KTaF6 (R-3)

KTaF6 was built from TlTaF6 (R-3; itself a constructed crystal) by replacing Tl by K.

We optimised the atoms and lattice with plane-wave PBEsol in our DFT code, keeping the symmetry. We then ran the hybrid DD-PBE0 (our DFT code) on the result. For comparison we relaxed it with the hybrid HSE06 (VASP) and r2SCAN (our DFT code).

Computing times, on virtual CPUs of a shared AMD EPYC server
Method | k-points | One run
PBEsol (our DFT code) | 5×5×5 | 23 s on 1 CPU
r2SCAN (our DFT code) | 5×5×5 | 22 s on 1 CPU
TM (VASP) | 5×5×5 | not given
DD-PBE0 (our DFT code) | 3×3×3 | 40 s on 1 CPU
HSE06 (VASP) | 3×3×3 | not given
One run is the wall time to compute the 8-atom cell from scratch, at fixed geometry with those k-points, plus any analysis of its bands, orbitals and charges, which differs between methods. One run of DD-PBE0 (our DFT code) leaves out the run for its permittivity. Semilocal runs correct the energies, forces and stresses of HSE06 (VASP) for a coarse k-mesh, and a single run's time leaves them out.

The relaxed crystal lies within 0.1 Å of the higher symmetry Fm-3m. In a test of crystals so near a higher symmetry, about one in twenty had stopped over 1 meV per atom short of its minimum. DD-PBE0 is a dielectric-dependent global hybrid on PBE, whose share of exact exchange is 1/ε∞. By the cell's electronic permittivity in r2SCAN, 1/ε∞ is 59.5%. The HSE06 k-mesh is coarse, which can put its gap about 0.05 eV off.

data_KTaF6
_symmetry_space_group_name_H-M 'R-3'
_symmetry_Int_Tables_number 148
_cell_length_a 6.439
_cell_length_b 6.439
_cell_length_c 15.783
_cell_angle_alpha 90
_cell_angle_beta 90
_cell_angle_gamma 120
loop_
_atom_site_label
_atom_site_fract_x
_atom_site_fract_y
_atom_site_fract_z
F1 0.1983 0.3873 0.0969
Ta1 0 0 0.5
K1 0 0 0

K has 6 F at 2.65 Å; Ta has 6 F at 1.91 Å.

Band gap (eV): PBEsol gives 6.64, HSE06 gives 8.69, r2SCAN gives 7.26, DD-PBE0 gives 13.80
Formation energy (eV/atom): PBEsol gives −3.276, HSE06 gives −3.401, r2SCAN gives −3.499
Volume per atom (Å³): PBEsol gives 23.61, HSE06 gives 23.86, r2SCAN gives 23.56
Mean static permittivity: PBEsol gives 3.7, r2SCAN gives 3.4
Bulk modulus (GPa): PBEsol gives 15, r2SCAN gives 16
Long-wavelength refractive index: PBEsol gives 1.32, r2SCAN gives 1.30

In PBEsol the gap is direct; the valence edge is mainly F p; the conduction edge is mainly Ta d and F p. LDA in the program Quantum ESPRESSO disagrees on the volume per atom, giving 21.81 Å³. The machine-learned potential SevenNet-l3i5 has no result, as it relaxes the parent to another structure.

A sample of this composition has been made, with a cell that fits P-4c2 (quoted by Mazej et al., 2007).

At 0 K, PBEsol finds no imaginary vibration at the zone centre.